Ag3UO4 (I4/mmm)

This crystal was modelled from Li3UO4 (I4/mmm) by replacing Li by Ag.

Structure relaxed by PBEsol in our DFT code. Relaxed separately: the machine-learned potential MACE-MPA-0.

Computing times, on virtual CPUs of a shared AMD EPYC server
Method | k-points | One run
PBEsol (our DFT code) | 11×11×11 | 88 s on 2 CPUs
r2SCAN (our DFT code) | 11×11×11 | 86 s on 2 CPUs
TASK (VASP) | 11×11×11 | not given
r2SCAN+SOC (VASP) | 11×11×11 | not given
HSE06 (our DFT code) | 10×10×10 | 19 min on 16 CPUs
MACE-MPA-0 | n/a | under 1 s on 1 CPU
One run is the wall time to compute the 8-atom cell from scratch, at fixed geometry with those k-points, plus any analysis of its bands, orbitals and charges, which differs between methods.

The cell's proportions changed by 29% as it relaxed. A machine-learned potential finds that this structure, once disturbed, distorts and gains at least 133 meV per atom. PBEsol often misses the gap of magnetic compounds like this one. In compounds of U, Np and Pu the orbital moment opposes the spin and is usually the larger, so a spin moment doesn't compare with a measured moment. A false metallic state tends to favour parallel spins. Real UO2, for one, is an antiferromagnet, and NpO2 and PuO2 have no ordered moment. Spin-orbit coupling is strong in a 5f shell, and a method leaves it out unless its name or settings say otherwise. PBEsol: Without a Hubbard U, the 5f levels lie too near the Fermi level, and PBEsol's volumes for magnetic 5f compounds are typically 4 to 5% below the measured ones. Bulk Ag3UO4 was computed with parallel spins. At its relaxed geometry under PBEsol, the lower of two antiparallel starts ends within 15 meV per magnetic atom, so the true order is left open.

The crystal is tetragonal (I4/mmm). Its primitive cell in JSON:
{"lattice_angstrom": [[-2.2784, 5.5431, -2.2784], [2.2784, 5.5431, 2.2784], [2.2784, -5.5431, -2.2784]], "species": ["Ag", "Ag", "Ag", "O", "O", "O", "O", "U"], "fractional": [[0.0, 0.0, 0.0], [0.75, 0.25, 0.5], [0.25, 0.75, 0.5], [0.5, 0.0, 0.5], [0.0, 0.5, 0.5], [0.3204, 0.3204, 0.0], [0.6796, 0.6796, 0.0], [0.5, 0.5, 0.0]]}

Property | Method and value
Formation energy (eV/atom) | PBEsol gives −1.304, MACE-MPA-0 gives −1.498
Spin moment per atom (μB) | PBEsol gives 0.09
Volume per atom (Å³) | PBEsol gives 14.39, MACE-MPA-0 gives 15.43
Highest phonon at Γ (cm⁻¹) | PBEsol gives 495, MACE-MPA-0 gives 489

At 0 K, PBEsol finds it unstable, with imaginary vibration at the zone centre (down to 40i cm⁻¹).